Relaxed structures: ZrTiO4

In ZrTiO4, one Ti atom in 6 was replaced by Nb or Sb. All runs used one cell of 36 atoms, in which the atoms and the lattice relaxed.

Nb substituting for Ti in ZrTiO4 (C2/m), 1 in 6, relaxed in PBEsol (VASP):
36
Lattice="2.8659 0 -7.2788 5.4292 -5.8577 0.0328 -5.4292 -5.8577 -0.0328" pbc="T T T"
O 1.757 -7.815 -6.709
O 7.198 -5.858 -6.653
O 1.757 -3.901 -6.709
Ti 3.58 -7.809 -5.938
Ti -1.796 -5.858 -5.909
Ti 3.58 -3.906 -5.938
O 3.941 -9.768 -5.789
O 3.933 -5.858 -5.784
O 3.941 -1.948 -5.789
O 5.429 -7.802 -5.213
O 0.012 -5.858 -5.211
O 5.429 -3.914 -5.213
Zr 0.524 -7.826 -5.049
Zr 5.941 -5.858 -5.017
Zr 0.524 -3.89 -5.049
O 2.534 -7.824 -4.298
O -2.885 -5.858 -4.321
O 2.534 -3.891 -4.298
O 0.318 -7.841 -2.992
O 5.784 -5.858 -2.955
O 0.318 -3.874 -2.992
Zr 2.302 -7.836 -2.261
Zr -3.041 -5.858 -2.28
Zr 2.302 -3.88 -2.261
O -2.558 -7.81 -2.062
O 2.824 -5.858 -2.06
O -2.558 -3.906 -2.062
O -1.086 -9.784 -1.495
O -1.045 -5.858 -1.5
O -1.086 -1.932 -1.495
Ti -0.711 -7.783 -1.329
Nb 4.706 -5.858 -1.298
Ti -0.711 -3.932 -1.329
O 1.1 -7.814 -0.578
O -4.305 -5.858 -0.605
O 1.1 -3.902 -0.578

Sb substituting for Ti in ZrTiO4 (C2/m), 1 in 6, spin-polarized, relaxed in PBEsol (VASP):
36
Lattice="2.8674 0 -7.2757 5.4591 -5.8595 0.0435 -5.4591 -5.8595 -0.0435" pbc="T T T"
O 1.759 -7.802 -6.706
O 1.759 -3.917 -6.706
O 7.234 -5.86 -6.621
Ti 3.584 -7.82 -5.927
Ti -1.826 -5.86 -5.903
Ti 3.584 -3.899 -5.927
O 3.958 -9.772 -5.774
O 3.946 -5.86 -5.778
O 3.958 -1.947 -5.774
O 5.438 -7.81 -5.209
O 0.004 -5.86 -5.219
O 5.438 -3.909 -5.209
Zr 0.516 -7.823 -5.053
Zr 0.516 -3.896 -5.053
Zr 5.942 -5.86 -5.025
O 2.528 -7.831 -4.3
O -2.92 -5.86 -4.327
O 2.528 -3.888 -4.3
O 0.316 -7.819 -2.988
O 5.83 -5.86 -2.966
O 0.316 -3.9 -2.988
Zr 2.304 -7.852 -2.256
Zr -3.04 -5.86 -2.293
Zr 2.304 -3.867 -2.256
O -2.565 -7.814 -2.073
O 2.846 -5.86 -2.057
O -2.565 -3.905 -2.073
O -1.119 -9.753 -1.497
O -1.057 -5.86 -1.493
O -1.119 -1.967 -1.497
Ti -0.706 -7.785 -1.328
Sb 4.737 -5.86 -1.301
Ti -0.706 -3.934 -1.328
O 1.103 -7.825 -0.571
O -4.317 -5.86 -0.615
O 1.103 -3.894 -0.571
